Relaxed structures: RuNbO4

A uniaxial stress strained RuNbO4 along [100]. Positive strain is tensile. Indices refer to the conventional cell of the ordered crystal (Cmmm). On the tetragonal axes of the simpler crystal in which Nb and Ru aren't told apart, [100] is of the type <110>. The atoms and the rest of the lattice relaxed, so that the only stress is the imposed one.

RuNbO4 (Cmmm), +1.2% uniaxial strain along [100], relaxed in LDA (VASP):
{"group": "Cmmm", "cell": {"a": 6.522, "b": 6.554, "c": 3.055}, "sites": [["Nb", "2a", 0, 0, 0], ["O", "4g", 0.1939, 0.5, 0], ["O", "4j", 0, 0.197, 0.5], ["Ru", "2c", 0, 0.5, 0.5]]}

RuNbO4 (Cmmm), +2.4% uniaxial strain along [100], relaxed in LDA (VASP):
{"group": "Cmmm", "cell": {"a": 6.573, "b": 6.599, "c": 3.027}, "sites": [["Nb", "2a", 0, 0, 0], ["O", "4h", 0.1981, 0, 0.5], ["O", "4i", 0, 0.3037, 0], ["Ru", "2c", 0, 0.5, 0.5]]}

RuNbO4 (Cmmm), +3.6% uniaxial strain along [100], relaxed in LDA (VASP):
{"group": "Cmmm", "cell": {"a": 6.624, "b": 6.676, "c": 2.964}, "sites": [["Nb", "2a", 0, 0, 0], ["O", "4h", 0.2008, 0, 0.5], ["O", "4i", 0, 0.2988, 0], ["Ru", "2c", 0, 0.5, 0.5]]}

RuNbO4 (Cmmm), +3.6% uniaxial strain along [100], other dimensions held, relaxed in LDA (VASP):
{"group": "Cmmm", "cell": {"a": 6.542, "b": 6.676, "c": 3.077}, "sites": [["Nb", "2a", 0, 0, 0], ["O", "4h", 0.1962, 0, 0.5], ["O", "4i", 0, 0.3047, 0], ["Ru", "2c", 0, 0.5, 0.5]]}
